Computed properties of SrCrFeP2 (I-4m2)

The starting structure is a calculated one from the Alexandria database (agm005023214).

Our DFT code relaxed the cell in r2SCAN, with our DFT code's soft PAW datasets, plane waves to 500 eV, Gaussian smearing of 0.1 eV. A copy was also relaxed with the hybrid HSE06 (our DFT code) and PBEsol (our DFT code).

Computing times, on virtual CPUs of a shared AMD EPYC server
Method | k-points | One run
r2SCAN (our DFT code) | 9×9×9 | 1.8 min on 1 CPU
r2SCAN (VASP) | 9×9×9 | not given
PBEsol (our DFT code) | 9×9×9 | 63 s on 1 CPU
r2SCAN+SOC (VASP) | 9×9×9 | not given
MS-PBEl (VASP) | 9×9×9 | not given
TPSS (VASP) | 9×9×9 | not given
HSE06 (our DFT code) | 7×7×7 | 2.3 min on 6 CPUs
HSE06 (VASP) | 8×8×8 | not given
PBEsol+DMFT (w2dynamics) | 12×12×12 | not given
One run is the wall time to compute the 5-atom cell from scratch, at fixed geometry with those k-points, plus any analysis of its bands, orbitals and charges, which differs between methods. HSE06 (VASP) takes its exact exchange from every second k-point along each axis. DMFT's k-points and times are for primitive cells, which can have fewer atoms, and one run covers its bands and all the iterations of its loop.

r2SCAN tends to overstate a metal's moments. The formation energy's elemental references include orthorhombic P. HSE06 tends to make a metal's bands too wide and its moments too large, so a GGA is often nearer to measurement. Bulk SrCrFeP2 was computed with parallel spins. At its relaxed geometry under PBEsol, one antiparallel start ends within 15 meV per magnetic atom, so the true order is left open. That test may not hold for r2SCAN, which finds much larger moments.

{"space_group": "I-4m2 (No. 119)", "abc_angstrom": [3.773, 3.773, 12.273], "angles": [90, 90, 90], "sites": [["P", "4e", 0, 0, 0.3561], ["Cr", "2c", 0, 0.5, 0.25], ["Fe", "2d", 0.5, 0, 0.25], ["Sr", "2a", 0, 0, 0]]}

At 0 K, PBEsol finds no imaginary vibration at the zone centre, though the machine-learned potential PET-OMat-S finds a vibration that is very soft or unstable.

Property | Method and value
Formation energy (eV/atom) | r2SCAN gives −0.757, PBEsol gives −0.785
Spin moment per atom (μB) | r2SCAN gives 0.69, HSE06 gives 0.95, PBEsol gives 0.47
Volume per atom (Å³) | r2SCAN gives 17.47, PBEsol gives 16.55
Bulk modulus (GPa) | r2SCAN gives 85, PBEsol gives 87

It has no band gap in r2SCAN, and the states at the Fermi level are mainly Fe d and Cr d. It has none in HSE06 either. Dynamical mean-field theory (PBEsol+DMFT in w2dynamics; U = 4.5 eV and J = 0.7 eV on Cr d; U = 6.6 eV and J = 0.82 eV on Fe d; a static U of 2 eV on P p) describes the paramagnet at 600 K. Such results depend on U and J, and some true Mott insulators stay metals. The paramagnet is a metal whose quasiparticles are damped, so its mass enhancement is rough. It has a mass enhancement of 2.7 and unscreened d moments of up to 1.5 μB.